Relaxed structures: HfSnPtS6

In HfSnPtS6, every Hf atom was replaced by Ti, Zr or Nb. Each began in the structure of HfSnPtS6, and the atoms and the lattice relaxed within its symmetry.

HfSnPtS6 (P3m1), relaxed in HSE06+D3(BJ) (VASP):
{"group": "P3m1", "cell": {"a": 3.566, "c": 16.317}, "sites": [["Hf", "1a", 0, 0, 0.6578], ["Pt", "1a", 0, 0, 0.3337], ["S", "1b", "1/3", "2/3", 0.0985], ["S", "1b", "1/3", "2/3", 0.4062], ["S", "1b", "1/3", "2/3", 0.7464], ["S", "1c", "2/3", "1/3", 0.2613], ["S", "1c", "2/3", "1/3", 0.5692], ["S", "1c", "2/3", "1/3", 0.9184], ["Sn", "1a", 0, 0, 0.0085]]}

HfSnPtS6 (P3m1), relaxed in optB88-vdW (CP2K):
{"group": "P3m1", "cell": {"a": 3.647, "c": 16.768}, "sites": [["Hf", "1a", 0, 0, 0.6577], ["Pt", "1a", 0, 0, 0.3346], ["S", "1b", "1/3", "2/3", 0.0983], ["S", "1b", "1/3", "2/3", 0.4072], ["S", "1b", "1/3", "2/3", 0.7432], ["S", "1c", "2/3", "1/3", 0.262], ["S", "1c", "2/3", "1/3", 0.5722], ["S", "1c", "2/3", "1/3", 0.9171], ["Sn", "1a", 0, 0, 0.0077]]}

TiSnPtS6 (P3m1), relaxed in rVV10 (our DFT code):
{"group": "P3m1", "cell": {"a": 3.607, "c": 16.741}, "sites": [["Pt", "1a", 0, 0, 0.3383], ["S", "1b", "1/3", "2/3", 0.0954], ["S", "1b", "1/3", "2/3", 0.413], ["S", "1b", "1/3", "2/3", 0.739], ["S", "1c", "2/3", "1/3", 0.2635], ["S", "1c", "2/3", "1/3", 0.5771], ["S", "1c", "2/3", "1/3", 0.9121], ["Sn", "1a", 0, 0, 0.0036], ["Ti", "1a", 0, 0, 0.6581]]}

TiSnPtS6 (P3m1), relaxed in HSE06+D3(BJ) (VASP):
{"group": "P3m1", "cell": {"a": 3.501, "c": 16.216}, "sites": [["Pt", "1a", 0, 0, 0.3385], ["S", "1b", "1/3", "2/3", 0.096], ["S", "1b", "1/3", "2/3", 0.4136], ["S", "1b", "1/3", "2/3", 0.7405], ["S", "1c", "2/3", "1/3", 0.2634], ["S", "1c", "2/3", "1/3", 0.5746], ["S", "1c", "2/3", "1/3", 0.9118], ["Sn", "1a", 0, 0, 0.0039], ["Ti", "1a", 0, 0, 0.6576]]}

TiSnPtS6 (P3m1), relaxed in optB88-vdW (CP2K):
{"group": "P3m1", "cell": {"a": 3.589, "c": 16.695}, "sites": [["Pt", "1a", 0, 0, 0.3387], ["S", "1b", "1/3", "2/3", 0.0955], ["S", "1b", "1/3", "2/3", 0.4134], ["S", "1b", "1/3", "2/3", 0.7385], ["S", "1c", "2/3", "1/3", 0.264], ["S", "1c", "2/3", "1/3", 0.5771], ["S", "1c", "2/3", "1/3", 0.9114], ["Sn", "1a", 0, 0, 0.0034], ["Ti", "1a", 0, 0, 0.658]]}

ZrSnPtS6 (P3m1), relaxed in optB88-vdW (CP2K):
{"group": "P3m1", "cell": {"a": 3.661, "c": 16.763}, "sites": [["Pt", "1a", 0, 0, 0.3334], ["S", "1b", "1/3", "2/3", 0.0988], ["S", "1b", "1/3", "2/3", 0.4058], ["S", "1b", "1/3", "2/3", 0.7451], ["S", "1c", "2/3", "1/3", 0.2613], ["S", "1c", "2/3", "1/3", 0.571], ["S", "1c", "2/3", "1/3", 0.9181], ["Sn", "1a", 0, 0, 0.0084], ["Zr", "1a", 0, 0, 0.6581]]}

NbSnPtS6 (P3m1), relaxed in HSE06+D3(BJ) (VASP):
{"group": "P3m1", "cell": {"a": 3.481, "c": 16.335}, "sites": [["Nb", "1a", 0, 0, 0.6581], ["Pt", "1a", 0, 0, 0.3383], ["S", "1b", "1/3", "2/3", 0.0955], ["S", "1b", "1/3", "2/3", 0.4135], ["S", "1b", "1/3", "2/3", 0.7471], ["S", "1c", "2/3", "1/3", 0.263], ["S", "1c", "2/3", "1/3", 0.5691], ["S", "1c", "2/3", "1/3", 0.9117], ["Sn", "1a", 0, 0, 0.0036]]}

NbSnPtS6 (P3m1), relaxed in optB88-vdW (CP2K):
{"group": "P3m1", "cell": {"a": 3.576, "c": 16.857}, "sites": [["Nb", "1a", 0, 0, 0.6591], ["Pt", "1a", 0, 0, 0.3372], ["S", "1b", "1/3", "2/3", 0.0952], ["S", "1b", "1/3", "2/3", 0.4115], ["S", "1b", "1/3", "2/3", 0.7455], ["S", "1c", "2/3", "1/3", 0.2628], ["S", "1c", "2/3", "1/3", 0.5727], ["S", "1c", "2/3", "1/3", 0.9123], ["Sn", "1a", 0, 0, 0.0037]]}

TiSnPtS6 (P3m1), held on the lattice of HfSnPtS6, relaxed in r2SCAN+D3(BJ) (our DFT code):
{"group": "P3m1", "cell": {"a": 3.607, "c": 17.036}, "sites": [["Pt", "1a", 0, 0, 0.3393], ["S", "1b", "1/3", "2/3", 0.0906], ["S", "1b", "1/3", "2/3", 0.4096], ["S", "1b", "1/3", "2/3", 0.7348], ["S", "1c", "2/3", "1/3", 0.2689], ["S", "1c", "2/3", "1/3", 0.5794], ["S", "1c", "2/3", "1/3", 0.9165], ["Sn", "1a", 0, 0, 0.0035], ["Ti", "1a", 0, 0, 0.6572]]}

TiSnPtS6 (P3m1), held on the lattice of HfSnPtS6, relaxed in rVV10 (our DFT code):
{"group": "P3m1", "cell": {"a": 3.671, "c": 16.851}, "sites": [["Pt", "1a", 0, 0, 0.3381], ["S", "1b", "1/3", "2/3", 0.0947], ["S", "1b", "1/3", "2/3", 0.4107], ["S", "1b", "1/3", "2/3", 0.7362], ["S", "1c", "2/3", "1/3", 0.2656], ["S", "1c", "2/3", "1/3", 0.5783], ["S", "1c", "2/3", "1/3", 0.9145], ["Sn", "1a", 0, 0, 0.0045], ["Ti", "1a", 0, 0, 0.6574]]}

TiSnPtS6 (P3m1), held on the lattice of HfSnPtS6, relaxed in HSE06+D3(BJ) (VASP):
{"group": "P3m1", "cell": {"a": 3.566, "c": 16.314}, "sites": [["Pt", "1a", 0, 0, 0.3384], ["S", "1b", "1/3", "2/3", 0.0951], ["S", "1b", "1/3", "2/3", 0.4111], ["S", "1b", "1/3", "2/3", 0.7379], ["S", "1c", "2/3", "1/3", 0.2657], ["S", "1c", "2/3", "1/3", 0.5758], ["S", "1c", "2/3", "1/3", 0.9144], ["Sn", "1a", 0, 0, 0.0047], ["Ti", "1a", 0, 0, 0.6568]]}

TiSnPtS6 (P3m1), held on the lattice of HfSnPtS6, relaxed in optB88-vdW (CP2K):
{"group": "P3m1", "cell": {"a": 3.647, "c": 16.769}, "sites": [["Pt", "1a", 0, 0, 0.3386], ["S", "1b", "1/3", "2/3", 0.0952], ["S", "1b", "1/3", "2/3", 0.4114], ["S", "1b", "1/3", "2/3", 0.736], ["S", "1c", "2/3", "1/3", 0.2657], ["S", "1c", "2/3", "1/3", 0.578], ["S", "1c", "2/3", "1/3", 0.9135], ["Sn", "1a", 0, 0, 0.0043], ["Ti", "1a", 0, 0, 0.6572]]}
